Relaxed structures: RbKMgH4

One point defect at a time was put into RbKMgH4: Mg vacancy; K vacancy; K-on-Rb antisite. The perfect cell has 63 atoms. Its lattice was held, and the atoms relaxed.

RbKMgH4 (I4mm), relaxed in PBEsol:
{"group": "I4mm", "cell": {"a": 4.054, "c": 13.77}, "sites": [["H", "2a", 0, 0, 0.2062], ["H", "2a", 0, 0, 0.4956], ["H", "4b", 0, 0.5, 0.3494], ["K", "2a", 0, 0, 0.712], ["Mg", "2a", 0, 0, 0.3504], ["Rb", "2a", 0, 0, 0.9981]]}

A neutral Mg vacancy in RbKMgH4 (I4mm), 63-atom cell, spin-polarized, relaxed in PBEsol:
{"group": "I4mm", "cell": {"a": 12.161, "c": 13.77}, "sites": [["H", "2a", 0, 0, 0.1313], ["H", "2a", 0, 0, 0.4788], ["H", "4b", 0, 0.5, 0.3165], ["H", "8c", 0.1681, 0.1681, 0.672], ["H", "8c", 0.1689, 0.1689, 0.9602], ["H", "8d", 0, 0.1667, 0.8173], ["H", "8d", 0, 0.1826, 0.3199], ["H", "8d", 0, 0.3381, 0.1713], ["H", "8d", 0, 0.3416, 0.4609], ["H", "16e", 0.163, 0.333, 0.8173], ["K", "2a", 0, 0, 0.9481], ["K", "8c", 0.1619, 0.1619, 0.4508], ["K", "8d", 0, 0.3295, 0.9583], ["Mg", "8c", 0.1679, 0.1679, 0.8166], ["Mg", "8d", 0, 0.3383, 0.3168], ["Rb", "2a", 0, 0, 0.6741], ["Rb", "8c", 0.1607, 0.1607, 0.1723], ["Rb", "8d", 0, 0.3302, 0.6657]]}

A neutral K vacancy in RbKMgH4 (I4mm), 63-atom cell, relaxed in PBEsol:
{"group": "I4mm", "cell": {"a": 12.161, "c": 13.77}, "sites": [["H", "2a", 0, 0, 0.1293], ["H", "2a", 0, 0, 0.8482], ["H", "4b", 0, 0.5, 0.4831], ["H", "8c", 0.1667, 0.1667, 0.3399], ["H", "8c", 0.1787, 0.1787, 0.6262], ["H", "8d", 0, 0.1669, 0.986], ["H", "8d", 0, 0.1735, 0.4818], ["H", "8d", 0, 0.3332, 0.8375], ["H", "8d", 0, 0.3344, 0.1267], ["H", "16e", 0.1654, 0.3325, 0.9819], ["K", "8c", 0.1665, 0.1665, 0.1217], ["K", "8d", 0, 0.3306, 0.6219], ["Mg", "2a", 0, 0, 0.9865], ["Mg", "8c", 0.1652, 0.1652, 0.486], ["Mg", "8d", 0, 0.3334, 0.9828], ["Rb", "2a", 0, 0, 0.3405], ["Rb", "8c", 0.1637, 0.1637, 0.831], ["Rb", "8d", 0, 0.3333, 0.334]]}

A neutral K vacancy in RbKMgH4 (I4mm), 63-atom cell, relaxed in r2SCAN:
{"group": "I4mm", "cell": {"a": 12.241, "c": 13.899}, "sites": [["H", "2a", 0, 0, 0.128], ["H", "2a", 0, 0, 0.8499], ["H", "4b", 0, 0.5, 0.4834], ["H", "8c", 0.1668, 0.1668, 0.3411], ["H", "8c", 0.1778, 0.1778, 0.6246], ["H", "8d", 0, 0.167, 0.9864], ["H", "8d", 0, 0.1728, 0.482], ["H", "8d", 0, 0.3332, 0.839], ["H", "8d", 0, 0.3344, 0.1255], ["H", "16e", 0.1652, 0.3327, 0.9824], ["K", "8c", 0.1665, 0.1665, 0.1215], ["K", "8d", 0, 0.3302, 0.6219], ["Mg", "2a", 0, 0, 0.9866], ["Mg", "8c", 0.165, 0.165, 0.4859], ["Mg", "8d", 0, 0.3335, 0.983], ["Rb", "2a", 0, 0, 0.3396], ["Rb", "8c", 0.1636, 0.1636, 0.8303], ["Rb", "8d", 0, 0.3334, 0.3333]]}

A neutral K-on-Rb antisite in RbKMgH4 (I4mm), 63-atom cell, relaxed in PBEsol:
{"group": "I4mm", "cell": {"a": 12.161, "c": 13.77}, "sites": [["H", "2a", 0, 0, 0.1301], ["H", "2a", 0, 0, 0.8385], ["H", "4b", 0, 0.5, 0.4832], ["H", "8c", 0.1637, 0.1637, 0.3372], ["H", "8c", 0.1667, 0.1667, 0.6271], ["H", "8d", 0, 0.1657, 0.4841], ["H", "8d", 0, 0.1666, 0.9844], ["H", "8d", 0, 0.333, 0.8375], ["H", "8d", 0, 0.3341, 0.1266], ["H", "16e", 0.1664, 0.3329, 0.4831], ["K", "2a", 0, 0, 0.3415], ["K", "2a", 0, 0, 0.6222], ["K", "8c", 0.1665, 0.1665, 0.122], ["K", "8d", 0, 0.3333, 0.6211], ["Mg", "2a", 0, 0, 0.9839], ["Mg", "8c", 0.166, 0.166, 0.4827], ["Mg", "8d", 0, 0.3336, 0.9826], ["Rb", "8c", 0.1669, 0.1669, 0.8353], ["Rb", "8d", 0, 0.3328, 0.3347]]}

A neutral K-on-Rb antisite in RbKMgH4 (I4mm), 63-atom cell, relaxed in r2SCAN:
{"group": "I4mm", "cell": {"a": 12.241, "c": 13.899}, "sites": [["H", "2a", 0, 0, 0.1292], ["H", "2a", 0, 0, 0.8399], ["H", "4b", 0, 0.5, 0.4834], ["H", "8c", 0.1635, 0.1635, 0.3386], ["H", "8c", 0.1666, 0.1666, 0.6258], ["H", "8d", 0, 0.1655, 0.4843], ["H", "8d", 0, 0.1666, 0.9847], ["H", "8d", 0, 0.333, 0.839], ["H", "8d", 0, 0.3342, 0.1253], ["H", "16e", 0.1663, 0.3328, 0.4834], ["K", "2a", 0, 0, 0.3417], ["K", "2a", 0, 0, 0.6222], ["K", "8c", 0.1665, 0.1665, 0.1218], ["K", "8d", 0, 0.3333, 0.6208], ["Mg", "2a", 0, 0, 0.9841], ["Mg", "8c", 0.1659, 0.1659, 0.4828], ["Mg", "8d", 0, 0.3336, 0.9828], ["Rb", "8c", 0.167, 0.167, 0.8346], ["Rb", "8d", 0, 0.3328, 0.3339]]}
